Relaxed structures: Al4B4P5As3

In Al4B4P5As3, every P atom was replaced by N or Sb. Each began in the structure of Al4B4P5As3, and the atoms and the lattice relaxed within its symmetry.

Al4B4P5As3 (P3m1), relaxed in WC (SIESTA):
{"group": "P3m1", "cell": {"a": 3.568, "c": 24.384}, "sites": [["Al", "1b", "1/3", "2/3", 0.4817], ["Al", "1b", "1/3", "2/3", 0.7623], ["Al", "1c", "2/3", "1/3", 0.6178], ["Al", "1c", "2/3", "1/3", 0.8987], ["As", "1b", "1/3", "2/3", 0.108], ["As", "1c", "2/3", "1/3", 0.4364], ["As", "1c", "2/3", "1/3", 0.7171], ["B", "1b", "1/3", "2/3", 0.0211], ["B", "1b", "1/3", "2/3", 0.2436], ["B", "1c", "2/3", "1/3", 0.1362], ["B", "1c", "2/3", "1/3", 0.3504], ["P", "1b", "1/3", "2/3", 0.3258], ["P", "1b", "1/3", "2/3", 0.5777], ["P", "1b", "1/3", "2/3", 0.8584], ["P", "1c", "2/3", "1/3", 0.218], ["P", "1c", "2/3", "1/3", 0.9966]]}

Al4B4N5As3 (P3m1), unstable to distortion according to a learned potential, relaxed in WC (SIESTA):
{"group": "P3m1", "cell": {"a": 2.87, "c": 25.734}, "sites": [["Al", "1b", "1/3", "2/3", 0.5108], ["Al", "1b", "1/3", "2/3", 0.8253], ["Al", "1c", "2/3", "1/3", 0.6135], ["Al", "1c", "2/3", "1/3", 0.9276], ["As", "1b", "1/3", "2/3", 0.1039], ["As", "1c", "2/3", "1/3", 0.3872], ["As", "1c", "2/3", "1/3", 0.7111], ["B", "1b", "1/3", "2/3", 0.0211], ["B", "1b", "1/3", "2/3", 0.2239], ["B", "1c", "2/3", "1/3", 0.143], ["B", "1c", "2/3", "1/3", 0.3044], ["N", "1b", "1/3", "2/3", 0.2841], ["N", "1b", "1/3", "2/3", 0.5847], ["N", "1b", "1/3", "2/3", 0.9021], ["N", "1c", "2/3", "1/3", 0.0047], ["N", "1c", "2/3", "1/3", 0.2029]]}

Al4B4Sb5As3 (P3m1), relaxed in WC (SIESTA):
{"group": "P3m1", "cell": {"a": 3.882, "c": 26.326}, "sites": [["Al", "1b", "1/3", "2/3", 0.4764], ["Al", "1b", "1/3", "2/3", 0.7501], ["Al", "1c", "2/3", "1/3", 0.6227], ["Al", "1c", "2/3", "1/3", 0.8972], ["As", "1b", "1/3", "2/3", 0.1069], ["As", "1c", "2/3", "1/3", 0.4417], ["As", "1c", "2/3", "1/3", 0.7157], ["B", "1b", "1/3", "2/3", 0.0263], ["B", "1b", "1/3", "2/3", 0.2453], ["B", "1c", "2/3", "1/3", 0.1304], ["B", "1c", "2/3", "1/3", 0.361], ["Sb", "1b", "1/3", "2/3", 0.3327], ["Sb", "1b", "1/3", "2/3", 0.5768], ["Sb", "1b", "1/3", "2/3", 0.8504], ["Sb", "1c", "2/3", "1/3", 0.2177], ["Sb", "1c", "2/3", "1/3", 0.9987]]}
